TiMo2 (P21/m)

The starting structure is that of Mo (Im-3m), with 1/3 of the Mo replaced by Ti in one ordered arrangement.

The geometry is from PBEsol (Quantum ESPRESSO, 50 Ry cutoff) under symmetry constraints. Values from the machine-learned potential PET-OMat-S follow a separate relaxation.

Computing times, on virtual CPUs of a shared server
Method | k-points | One run
PBEsol (Quantum ESPRESSO) | 13×8×5 | 6.5 min on 8 CPUs
PET-OMat-S | n/a | under 1 s on 1 CPU
One run is the wall time to compute the 6-atom cell from scratch, at fixed geometry with those k-points, plus any analysis of its bands, orbitals and charges, which differs between methods.

The density of states is a broadened average over interpolated bands, and can be 20% or more from the value at the Fermi level itself.

Method | Formation energy (eV/atom) | Volume per atom (Å³) | Bulk modulus (GPa) | Density of states at E_F (states/eV per atom)
PBEsol | −0.089 | 15.39 | n/a | 0.88
PET-OMat-S | −0.077 | 15.95 | 189 | n/a

It has no band gap in PBEsol, and the states at the Fermi level are mainly Ti d and Mo d.

At 0 K, PET-OMat-S finds no imaginary vibration in a supercell of 48 atoms.

data_TiMo2
_symmetry_space_group_name_H-M 'P21/m'
_symmetry_Int_Tables_number 11
_cell_length_a 2.748
_cell_length_b 4.413
_cell_length_c 7.614
_cell_angle_alpha 90
_cell_angle_beta 90.48
_cell_angle_gamma 90
loop_
_atom_site_label
_atom_site_fract_x
_atom_site_fract_y
_atom_site_fract_z
Ti1 0.3105 0.25 0.5826
Mo1 0.0079 0.25 0.2452
Mo2 0.3246 0.75 0.0829